Crystal record: Re2S3Se (P-1)

The starting structure is a calculated one from the Open Quantum Materials Database.

Structure relaxed by rev-vdW-DF2 in the program VASP. Also run on that structure: the hybrid HSE06+D3(BJ) (VASP). Relaxed separately: the machine-learned potential MACE-MPA-0+D3(BJ).

Computing times, on virtual CPUs of a shared Intel Xeon server
Method | k-points | One run
rev-vdW-DF2 (VASP) | 5×5×4 | 4.1 min on 4 CPUs
r2SCAN+D3(BJ) (VASP) | 5×5×4 | 85 s on 12 CPUs
TASK (VASP) | 5×5×4 | 6 min on 2 CPUs
HSE06+D3(BJ) (VASP) | 3×3×3 | 8.6 min on 12 CPUs
N12-SX (VASP) | 3×3×3 | 7.6 min on 12 CPUs
MACE-MPA-0+D3(BJ) | n/a | under 1 s on 1 CPU
One run is the wall time to compute the 12-atom cell from scratch, at fixed geometry with those k-points, plus any analysis of its bands, orbitals and charges, which differs between methods. Semilocal runs correct the energies, forces and stresses of HSE06+D3(BJ) (VASP) and N12-SX (VASP) for a coarse k-mesh, and a single run's time leaves them out.

Spin-orbit coupling is left out of the properties listed below, though the crystal holds Re. The formation energy's elemental references include the S8 molecule. The HSE06+D3(BJ) k-mesh is coarse, which can put its gap about 0.05 eV off.

The crystal is triclinic (P-1). Its primitive cell in extended XYZ format, in Å:
12
Lattice="6.4539 -0.0023 0.0447 -3.1821 5.7772 0.0433 -1.6406 -1.0989 6.1312" pbc="T T T"
S -2.437 4.082 4.641
S 4.068 0.594 1.578
S 0.732 0.322 1.776
S 0.899 4.354 4.443
S -0.74 1.425 4.84
S 2.371 3.251 1.379
Se -0.73 3.414 1.377
Se 2.361 1.262 4.842
Re -0.588 1.204 0.024
Re 2.219 3.472 6.196
Re 2.215 1.074 0.078
Re -0.584 3.602 6.141

At 0 K, MACE-MPA-0+D3(BJ) finds no imaginary vibration at the zone centre.

Property | Method and value
Band gap (eV) | rev-vdW-DF2 gives 1.02, HSE06+D3(BJ) gives 1.63
Formation energy (eV/atom) | rev-vdW-DF2 gives −0.613, MACE-MPA-0+D3(BJ) gives −0.614
Volume per atom (Å³) | rev-vdW-DF2 gives 19.12, MACE-MPA-0+D3(BJ) gives 19.03
Bulk modulus (GPa) | MACE-MPA-0+D3(BJ) gives 66
Harmonic-mean electron mass (m_e) | rev-vdW-DF2 gives 0.634, HSE06+D3(BJ) gives 0.625

In rev-vdW-DF2 the gap is indirect; the valence edge is mainly Re d and S p; the conduction edge is mainly Re d and S p.